Tetragonal EuLuV2Se8 from first principles

This crystal was built from EuVO4 (I41/amd) by replacing O by Se, then replacing 50% of the Eu by Lu in an ordered pattern.

How was it computed?
VASP relaxed the cell in PBEsol, with PBE PAW potentials (V_sv, Se, Eu, Lu), a 500 eV cutoff, Gaussian smearing of 0.1 eV. A copy was also relaxed with the machine-learned potential SevenNet-0.

Computing times, on virtual CPUs of a shared server
Method | k-points | One run
PBEsol (VASP) | 5×5×5 | 5.3 min on 16 CPUs
SevenNet-0 | n/a | under 1 s on 1 CPU
One run is the wall time to compute the 12-atom cell from scratch, at fixed geometry with those k-points, plus any analysis of its bands, orbitals and charges, which differs between methods.

The density of states is a broadened average over interpolated bands, and can be 20% or more from the value at the Fermi level itself. The orbitals' densities at the program's own Fermi level add up to more than the PBEsol density of states. Two such values in three are over 10% too low, and some by half. PBEsol: Without U the 4f levels lie too near the Fermi level. The spins were started parallel, and another order may lie lower.

Where are the atoms?
Tetragonal, I-4m2 (No. 119), with a = 9.326 Å, c = 7.451 Å
Se 8i (0.311, 0, 0.436), 8i (0, 0.197, 0.174)
V 2a (0, 0, 0), 2d (1/2, 0, 1/4)
Lu 2c (0, 1/2, 1/4)
Eu 2b (0, 0, 1/2)

What is known of its stability?
At 0 K, SevenNet-0 finds it unstable, with imaginary vibration at the zone centre (down to 37i cm⁻¹). Its PBEsol energy of mixing from EuVSe4 and LuVSe4 in the I41/amd structure is +6 meV/atom.

What does the calculation predict?
Property | PBEsol | SevenNet-0
Formation energy (eV/atom) | −0.884 | −0.893
Spin moment per atom (μB) | 0.52 | n/a
Volume per atom (Å³) | 27.00 | 29.22
Density of states within 0.4 eV of E_F (states/eV per atom) | 0.48 | n/a

It has no band gap in PBEsol, and the states at the Fermi level are mainly Eu f and Se p.